Relaxed structures: MgCd2Te3

Films of MgCd2Te3 with (11-20) faces were cut to different thicknesses. Each has the bulk's composition, and bare surfaces. Indices refer to the conventional cell of the ordered crystal (P3m1). On the cubic axes of the simpler crystal in which Mg and Cd aren't told apart, (11-20) is of the type {110}. The in-plane lattice was held at the bulk's, and all atoms relaxed.

MgCd2Te3 (P3m1), relaxed in PBE (VASP):
{"group": "P3m1", "cell": {"a": 4.658, "c": 11.38}, "sites": [["Cd", "1a", 0, 0, 0.0014], ["Cd", "1c", "2/3", "1/3", 0.6643], ["Mg", "1b", "1/3", "2/3", 0.3351], ["Te", "1a", 0, 0, 0.7499], ["Te", "1b", "1/3", "2/3", 0.0873], ["Te", "1c", "2/3", "1/3", 0.4121]]}

The (11-20) surface of MgCd2Te3 (P3m1), 4.7 Å film, relaxed in PBE (VASP):
12
Lattice="11.3801 0 0 0 8.0684 0 0 0 15.3291" pbc="T T F"
Te 10.255 1.576 6.24
Te 2.698 4.238 6.229
Te 6.534 6.901 6.296
Mg 7.749 1.093 7.335
Cd 0.122 3.875 7.305
Cd 3.937 6.522 7.32
Cd 3.937 2.488 8.009
Mg 7.749 5.127 7.994
Cd 0.122 7.91 8.024
Te 6.534 2.866 9.033
Te 2.698 0.204 9.1
Te 10.255 5.61 9.089

The (11-20) surface of MgCd2Te3 (P3m1), 7.0 Å film, relaxed in PBE (VASP):
18
Lattice="11.3801 0 0 0 8.0684 0 0 0 17.6583" pbc="T T F"
Te 10.385 1.342 6.296
Te 2.859 4.035 6.297
Te 6.677 6.743 6.372
Mg 7.722 1.149 6.983
Cd 0.15 3.808 6.967
Cd 3.96 6.515 6.999
Te 2.689 0.188 8.829
Cd 11.155 0.247 8.829
Cd 3.631 2.934 8.829
Te 6.554 2.867 8.829
Te 10.288 5.541 8.829
Mg 7.443 5.586 8.829
Mg 7.722 1.149 10.675
Cd 0.15 3.808 10.691
Cd 3.96 6.515 10.659
Te 6.677 6.743 11.286
Te 10.385 1.342 11.363
Te 2.859 4.035 11.361

The (11-20) surface of MgCd2Te3 (P3m1), 9.3 Å film, relaxed in PBE (VASP):
24
Lattice="11.3801 0 0 0 8.0684 0 0 0 19.9874" pbc="T T F"
Te 10.38 1.362 6.239
Te 2.837 4.051 6.238
Te 6.673 6.75 6.324
Cd 0.176 3.764 7.091
Cd 3.998 6.455 7.106
Mg 7.785 1.071 7.153
Cd 11.268 0.127 8.623
Cd 3.71 2.827 8.637
Mg 7.487 5.504 8.674
Te 2.753 0.123 8.929
Te 6.593 2.818 8.943
Te 10.312 5.49 8.932
Te 6.593 6.852 11.045
Te 10.312 1.456 11.055
Te 2.753 4.158 11.058
Mg 7.487 1.469 11.314
Cd 11.268 4.161 11.365
Cd 3.71 6.861 11.35
Mg 7.785 5.105 12.835
Cd 3.998 2.421 12.881
Cd 0.176 7.798 12.896
Te 2.837 0.017 13.75
Te 6.673 2.716 13.663
Te 10.38 5.396 13.748
